Relaxed structures: MgGaNO

In MgGaNO, every N atom was replaced by P or As. Each began in the structure of MgGaNO, and the atoms and the lattice relaxed within its symmetry.

MgGaNO (Pca21), relaxed in r2SCAN:
{"group": "Pca2_1", "cell": {"a": 5.605, "b": 6.443, "c": 5.193}, "sites": [["Ga", "4a", 0.0879, 0.6137, 0.0069], ["Mg", "4a", 0.0857, 0.1283, 0.9998], ["N", "4a", 0.0921, 0.6186, 0.6374], ["O", "4a", 0.0744, 0.131, 0.6136]]}

MgGaPO (Pca21), relaxed in PBEsol:
{"group": "Pca2_1", "cell": {"a": 6.157, "b": 7.009, "c": 5.893}, "sites": [["Ga", "4a", 0.0542, 0.6453, 0.0413], ["Mg", "4a", 0.1215, 0.0829, 0.9559], ["O", "4a", 0.0838, 0.1082, 0.6122], ["P", "4a", 0.0822, 0.6492, 0.6482]]}

MgGaAsO (Pca21), relaxed in PBEsol:
{"group": "Pca2_1", "cell": {"a": 6.243, "b": 7.175, "c": 5.991}, "sites": [["As", "4a", 0.0778, 0.6537, 0.6462], ["Ga", "4a", 0.0457, 0.6541, 0.0486], ["Mg", "4a", 0.1261, 0.0743, 0.9507], ["O", "4a", 0.0863, 0.1018, 0.6122]]}
